Relaxed structures: Ag2O

Superlattices of Ag2O and Na2O were built with (001) interfaces. Each has n planes of Ag and then n of Na, and n was varied. Each stands free: its atoms and lattice relaxed, so the two kinds of layer share one in-plane lattice. The two pure crystals are given unstrained, in the same structure.

Ag2O (Pn-3m), relaxed in LDA (SIESTA):
{"group": "Pn-3m", "origin": 2, "cell": {"a": 4.659}, "sites": [["Ag", "4c", 0, 0, 0.5], ["O", "2a", 0.25, 0.25, 0.25]]}

NaAgO (started in Pmmm), 1 + 1 superlattice, relaxed in PBEsol (VASP):
{"group": "P4/mmm", "cell": {"a": 3.373, "c": 4.055}, "sites": [["Ag", "1d", 0.5, 0.5, 0.5], ["Na", "1a", 0, 0, 0], ["O", "1c", 0.5, 0.5, 0]]}

NaAgO (started in Pmmm), 1 + 1 superlattice, relaxed in LDA (SIESTA):
{"group": "P4/mmm", "cell": {"a": 3.267, "c": 4.067}, "sites": [["Ag", "1b", 0, 0, 0.5], ["Na", "1c", 0.5, 0.5, 0], ["O", "1a", 0, 0, 0]]}

NaAgO (P-42m), 2 + 2 superlattice, unstable to distortion according to a learned potential, relaxed in r2SCAN (VASP):
{"group": "P-42m", "cell": {"a": 4.907, "c": 9.461}, "sites": [["Ag", "4n", 0.2627, 0.2627, 0.8924], ["Na", "4n", 0.2257, 0.2257, 0.3454], ["O", "1a", 0, 0, 0], ["O", "1c", 0, 0, 0.5], ["O", "2h", 0.5, 0.5, 0.2345]]}

NaAgO (P-42m), 2 + 2 superlattice, unstable to distortion according to a learned potential, relaxed in PBEsol (VASP):
{"group": "P-42m", "cell": {"a": 4.867, "c": 9.518}, "sites": [["Ag", "4n", 0.2637, 0.2637, 0.8952], ["Na", "4n", 0.2254, 0.2254, 0.3443], ["O", "1a", 0, 0, 0], ["O", "1c", 0, 0, 0.5], ["O", "2h", 0.5, 0.5, 0.2311]]}

Na2O (Pn-3m), unstable to distortion according to a learned potential, relaxed in r2SCAN (VASP):
{"group": "Pn-3m", "origin": 2, "cell": {"a": 4.987}, "sites": [["Na", "4c", 0, 0, 0.5], ["O", "2a", 0.25, 0.25, 0.25]]}
